Crystal record: ZrWSe3Te (P3m1)

This crystal was modelled from NbWSe3Te (P3m1; itself made from WSe2 by substitution) by replacing Nb by Zr.

Method
The geometry is from PBE+D3(BJ) (VASP, 450 eV cutoff) under symmetry constraints. Values from r2SCAN+rVV10 (VASP) follow a separate relaxation.

Computing times, on virtual CPUs of a shared server
Method | k-points | One run
PBE+D3(BJ) (VASP) | 12×12×3 | 1.7 min on 1 CPU
r2SCAN+rVV10 (VASP) | 12×12×3 | 3.4 min on 4 CPUs
One run is the wall time to compute the 6-atom cell from scratch, at fixed geometry with those k-points, plus any analysis of its bands, orbitals and charges, which differs between methods.

PBE+D3(BJ): This metal's shear constants change too much with the k-mesh or smearing to give. The plasma energy is the unscreened one, from the bands' slopes on the Fermi surface, which was sampled on a fine grid of its own, and not on the k-mesh. It is not the plasmon's energy, which is shifted by transitions between bands. Among metals that have been measured, Drude fits to optical data mostly come within 10% of such values for simple and noble metals. They are up to about 40% lower for transition metals and their compounds, and lower still for strongly correlated ones. The mean over directions is a root mean square, and can be far from the value in any one direction: here the values in the basal plane and along c differ more than tenfold. In so anisotropic a metal, the value for the direction that conducts least is rough, and can be off twofold or more. Spin-orbit coupling can matter with W: in tests on metals with 5d elements, it lowered the plasma energy by 5% typically and 17% at most. The product ρλ of resistivity and mean free path follows from the Fermi surface alone, which was sampled on a fine grid of its own, and not on the k-mesh. It assumes one mean free path λ for all electrons, and gives neither ρ nor λ by itself. The smaller it is, the less resistivity a thin film's or wire's surfaces add. As a guide to real films it is rough: among metals that have been measured, fits to resistivity against thickness match it for some, and are larger for most, at times tenfold. The mean over directions is a harmonic one, and can be far from the value in any one direction: here the values in the basal plane and along c differ more than tenfold. Spin-orbit coupling can matter with W: in tests on W and Pt, it raised ρλ by 10 to 25%.

Structure
The crystal is trigonal (P3m1). Its primitive cell in extended XYZ format, in Å:
6
Lattice="3.4341 0 0 -1.7171 2.974 0 0 0 13.303" pbc="T T T"
Se 1.717 0.991 11.524
Se 0 0 5.279
Se 1.717 0.991 8.26
Zr 1.717 0.991 3.562
Te 0 0 1.393
W 0 0 9.891

Properties
Method | Formation energy (eV/atom) | Volume per atom (Å³) | Drude plasma energy (mean over directions), in eV | Resistivity times mean free path, ρλ (mean over directions), in 10⁻¹⁶ Ω m²
PBE+D3(BJ) | −0.676 | 22.64 | 2.34 | 29.2
r2SCAN+rVV10 | n/a | 24.07 | n/a | n/a

It has no band gap in PBE+D3(BJ), and the states at the Fermi level are mainly Zr d and Te p. Local-orbital vdW-DF in the program SIESTA disagrees on the volume per atom, giving 27.10 Å³.